Relaxed structures: RbKS5

Hydrostatic pressure was applied to RbKS5. The atoms and the lattice relaxed at each pressure.

RbKS5 (Cm), relaxed in r2SCAN (our DFT code):
{"group": "Cm", "cell": {"a": 9.147, "b": 8.762, "c": 6.46, "beta": 122.64}, "sites": [["K", "2a", 0.0414, 0.5, 0.1011], ["Rb", "2a", 0.451, 0.5, 0.8599], ["S", "2a", 0.3135, 0, 0.4897], ["S", "4b", 0.2778, 0.2495, 0.0651], ["S", "4b", 0.4197, 0.1939, 0.4322]]}

RbKS5 (Cm), relaxed in LDA (VASP):
{"group": "Cm", "cell": {"a": 8.611, "b": 8.451, "c": 6.42, "beta": 127.85}, "sites": [["K", "2a", 0.0613, 0.5, 0.12], ["Rb", "2a", 0.4226, 0.5, 0.8356], ["S", "2a", 0.3046, 0, 0.4869], ["S", "4b", 0.2774, 0.2458, 0.0533], ["S", "4b", 0.4288, 0.1986, 0.448]]}

RbKS5 (Cm), relaxed in r2SCAN+SOC (our DFT code):
{"group": "Cm", "cell": {"a": 9.145, "b": 8.761, "c": 6.463, "beta": 122.67}, "sites": [["K", "2a", 0.0413, 0.5, 0.1011], ["Rb", "2a", 0.4508, 0.5, 0.8597], ["S", "2a", 0.3135, 0, 0.4896], ["S", "4b", 0.2778, 0.2496, 0.0651], ["S", "4b", 0.4198, 0.1939, 0.4323]]}

RbKS5 (Cm), at 1.5 GPa, relaxed in r2SCAN (our DFT code):
{"group": "Cm", "cell": {"a": 8.641, "b": 8.528, "c": 6.475, "beta": 126.59}, "sites": [["K", "2a", 0.0639, 0.5, 0.1246], ["Rb", "2a", 0.421, 0.5, 0.8285], ["S", "2a", 0.3037, 0, 0.4863], ["S", "4b", 0.2802, 0.245, 0.0593], ["S", "4b", 0.4259, 0.1972, 0.4436]]}

RbKS5 (Cm), at 1.5 GPa, relaxed in PBEsol (our DFT code):
{"group": "Cm", "cell": {"a": 8.551, "b": 8.461, "c": 6.393, "beta": 127.73}, "sites": [["K", "2a", 0.0647, 0.5, 0.1236], ["Rb", "2a", 0.4214, 0.5, 0.831], ["S", "2a", 0.3015, 0, 0.4866], ["S", "4b", 0.2786, 0.2456, 0.053], ["S", "4b", 0.428, 0.1985, 0.449]]}

RbKS5 (Cm), at 1.5 GPa, relaxed in LDA (VASP):
{"group": "Cm", "cell": {"a": 8.242, "b": 8.352, "c": 6.231, "beta": 127.79}, "sites": [["K", "2a", 0.0772, 0.5, 0.1379], ["Rb", "2a", 0.416, 0.5, 0.8207], ["S", "2a", 0.2941, 0, 0.4896], ["S", "4b", 0.2787, 0.2435, 0.0467], ["S", "4b", 0.428, 0.1993, 0.4518]]}

RbKS5 (Cm), at 1.5 GPa, relaxed in r2SCAN+SOC (our DFT code):
{"group": "Cm", "cell": {"a": 8.642, "b": 8.529, "c": 6.472, "beta": 126.57}, "sites": [["K", "2a", 0.0641, 0.5, 0.1248], ["Rb", "2a", 0.421, 0.5, 0.8285], ["S", "2a", 0.3037, 0, 0.4864], ["S", "4b", 0.2801, 0.2449, 0.0592], ["S", "4b", 0.4259, 0.1971, 0.4436]]}

RbKS5 (Cm), at 3 GPa, relaxed in r2SCAN (our DFT code):
{"group": "Cm", "cell": {"a": 8.319, "b": 8.457, "c": 6.297, "beta": 126.48}, "sites": [["K", "2a", 0.0773, 0.5, 0.1387], ["Rb", "2a", 0.4161, 0.5, 0.8176], ["S", "2a", 0.2948, 0, 0.4888], ["S", "4b", 0.2814, 0.2426, 0.0533], ["S", "4b", 0.4249, 0.1974, 0.4468]]}

RbKS5 (Cm), at 3 GPa, relaxed in PBEsol (our DFT code):
{"group": "Cm", "cell": {"a": 8.201, "b": 8.402, "c": 6.206, "beta": 127.48}, "sites": [["K", "2a", 0.0785, 0.5, 0.1382], ["Rb", "2a", 0.4168, 0.5, 0.82], ["S", "2a", 0.2919, 0, 0.4894], ["S", "4b", 0.2795, 0.2432, 0.0466], ["S", "4b", 0.4273, 0.1985, 0.4522]]}

RbKS5 (Cm), at 3 GPa, relaxed in LDA (VASP):
{"group": "Cm", "cell": {"a": 7.902, "b": 8.367, "c": 6.031, "beta": 126.8}, "sites": [["K", "2a", 0.0881, 0.5, 0.1484], ["Rb", "2a", 0.4148, 0.5, 0.8132], ["S", "2a", 0.2853, 0, 0.4941], ["S", "4b", 0.2796, 0.2411, 0.0413], ["S", "4b", 0.4267, 0.1978, 0.4535]]}

RbKS5 (Cm), at 3 GPa, relaxed in r2SCAN+SOC (our DFT code):
{"group": "Cm", "cell": {"a": 8.318, "b": 8.457, "c": 6.296, "beta": 126.48}, "sites": [["K", "2a", 0.0773, 0.5, 0.1387], ["Rb", "2a", 0.4161, 0.5, 0.8177], ["S", "2a", 0.2948, 0, 0.4887], ["S", "4b", 0.2814, 0.2426, 0.0533], ["S", "4b", 0.4249, 0.1974, 0.4468]]}

RbKS5 (Cm), at 4.5 GPa, relaxed in r2SCAN (our DFT code):
{"group": "Cm", "cell": {"a": 8.009, "b": 8.47, "c": 6.11, "beta": 125.67}, "sites": [["K", "2a", 0.0875, 0.5, 0.1475], ["Rb", "2a", 0.415, 0.5, 0.8108], ["S", "2a", 0.2862, 0, 0.4921], ["S", "4b", 0.2827, 0.2402, 0.0486], ["S", "4b", 0.4233, 0.1959, 0.4488]]}

RbKS5 (Cm), at 4.5 GPa, relaxed in PBEsol (our DFT code):
{"group": "Cm", "cell": {"a": 7.841, "b": 8.448, "c": 5.989, "beta": 126.23}, "sites": [["K", "2a", 0.0898, 0.5, 0.1482], ["Rb", "2a", 0.4165, 0.5, 0.8129], ["S", "2a", 0.2823, 0, 0.4944], ["S", "4b", 0.2807, 0.2403, 0.0411], ["S", "4b", 0.4254, 0.1963, 0.4537]]}

RbKS5 (Cm), at 4.5 GPa, relaxed in LDA (VASP):
{"group": "Cm", "cell": {"a": 7.558, "b": 8.442, "c": 5.835, "beta": 125.35}, "sites": [["K", "2a", 0.0984, 0.5, 0.1554], ["Rb", "2a", 0.4153, 0.5, 0.8075], ["S", "2a", 0.2753, 0, 0.4991], ["S", "4b", 0.2816, 0.2382, 0.0372], ["S", "4b", 0.4243, 0.1952, 0.4544]]}

RbKS5 (Cm), at 4.5 GPa, relaxed in r2SCAN+SOC (our DFT code):
{"group": "Cm", "cell": {"a": 8.01, "b": 8.47, "c": 6.111, "beta": 125.68}, "sites": [["K", "2a", 0.0875, 0.5, 0.1475], ["Rb", "2a", 0.4149, 0.5, 0.8108], ["S", "2a", 0.2862, 0, 0.4921], ["S", "4b", 0.2827, 0.2402, 0.0486], ["S", "4b", 0.4233, 0.196, 0.4488]]}
